Relaxed structures: In2Ga3AlP6

One point defect at a time was put into In2Ga3AlP6: Ga vacancy (site 3 of 3); In vacancy (site 1 of 2); In vacancy (site 2 of 2). The perfect cell has 24 atoms. Its lattice was held, and the atoms relaxed.

In2Ga3AlP6 (P1), relaxed in PBE (VASP):
24
Lattice="0 7.9904 0 2.3016 -3.9952 -6.5384 -10.3789 1.9976 -0.0076" pbc="T T T"
Ga -8.081 1.997 -6.51
Ga -8.081 5.993 -6.51
P -5.86 1.998 -5.646
P -5.86 5.994 -5.646
Al -1.523 0 -5.424
Al -1.523 3.995 -5.424
P 0.739 0 -4.624
P 0.739 3.995 -4.624
Ga -5.424 0.001 -4.394
Ga -5.424 3.996 -4.394
P -3.137 -0.001 -3.683
P -3.137 3.995 -3.683
Ga 1.159 -1.998 -3.3
Ga 1.159 1.998 -3.3
P -6.951 0 -2.585
P -6.951 3.995 -2.585
In -2.655 1.997 -2.193
In -2.655 5.992 -2.193
P -0.245 1.998 -1.323
P -0.245 5.993 -1.323
In -6.554 1.997 -1.082
In -6.554 5.993 -1.082
P -4.169 1.998 -0.144
P -4.169 5.993 -0.144

A neutral Ga vacancy (site 3 of 3) in In2Ga3AlP6 (P1), 24-atom cell, spin-polarized, relaxed in PBE (VASP):
23
Lattice="0 7.9904 0 2.3016 -3.9952 -6.5384 -10.3789 1.9976 -0.0076" pbc="T T T"
Ga -8.056 1.992 -6.479
Ga -8.04 5.989 -6.465
P -5.853 1.962 -5.549
P -5.842 6.04 -5.546
Al -1.554 -0.002 -5.429
Al -1.536 3.994 -5.429
P 0.732 0 -4.616
P 0.732 3.991 -4.614
Ga -5.447 4.001 -4.377
P -3.214 -0.003 -3.753
P -3.141 3.991 -3.669
Ga -9.162 -0.001 -3.305
Ga 1.156 1.996 -3.286
P -6.83 0.012 -2.812
P -6.96 3.998 -2.538
In -2.674 1.942 -2.225
In -2.659 6.042 -2.233
P -0.248 1.987 -1.3
P -0.216 5.995 -1.317
In -6.596 1.932 -1.073
In -6.592 6.07 -1.083
P -4.181 1.989 -0.163
P -4.173 5.999 -0.168

A neutral In vacancy (site 1 of 2) in In2Ga3AlP6 (P1), 24-atom cell, spin-polarized, relaxed in PBE (VASP):
23
Lattice="0 7.9904 0 2.3016 -3.9952 -6.5384 -10.3789 1.9976 -0.0076" pbc="T T T"
Ga -8.027 1.993 -6.505
Ga -8.08 5.993 -6.524
P -5.84 5.998 -5.696
P -5.814 2.008 -5.617
Al -1.55 0 -5.425
Al -1.561 3.974 -5.443
P 0.727 3.985 -4.65
P 0.755 0.003 -4.629
Ga -5.418 -0.02 -4.395
Ga -5.405 4.03 -4.397
P -3.135 -0.021 -3.654
P -3.132 4.011 -3.664
Ga -9.204 -0.021 -3.31
Ga -9.164 4.011 -3.311
P -6.916 4.161 -2.561
P -6.946 7.857 -2.566
In -2.656 2 -2.189
In -2.735 5.985 -2.119
P -0.229 2.003 -1.337
P -0.258 5.982 -1.321
In -6.552 2.013 -1.17
P -4.185 1.993 -0.15
P -4.276 5.975 -0.116

A neutral In vacancy (site 2 of 2) in In2Ga3AlP6 (P1), 24-atom cell, relaxed in PBE (VASP):
23
Lattice="0 7.9904 0 2.3016 -3.9952 -6.5384 -10.3789 1.9976 -0.0076" pbc="T T T"
Ga 2.267 0.006 -6.498
Ga 2.247 3.965 -6.525
P -5.837 2.001 -5.669
P -5.876 5.984 -5.682
Al -1.513 -0.026 -5.411
Al -1.503 4.043 -5.421
P 0.747 -0.018 -4.589
P 0.748 4.006 -4.603
Ga -5.411 -0.018 -4.406
Ga -5.371 4.01 -4.408
P -3.141 -0.132 -3.66
P -3.111 4.148 -3.664
Ga 1.155 1.999 -3.288
Ga 1.089 5.982 -3.233
P -6.965 -0.008 -2.586
P -6.932 4.002 -2.606
In -2.663 2.01 -2.278
P -0.262 1.993 -1.32
P -0.364 5.971 -1.296
In -6.543 2 -1.099
In -6.467 5.989 -1.092
P -4.147 2.01 -0.193
P -4.131 6.004 -0.081
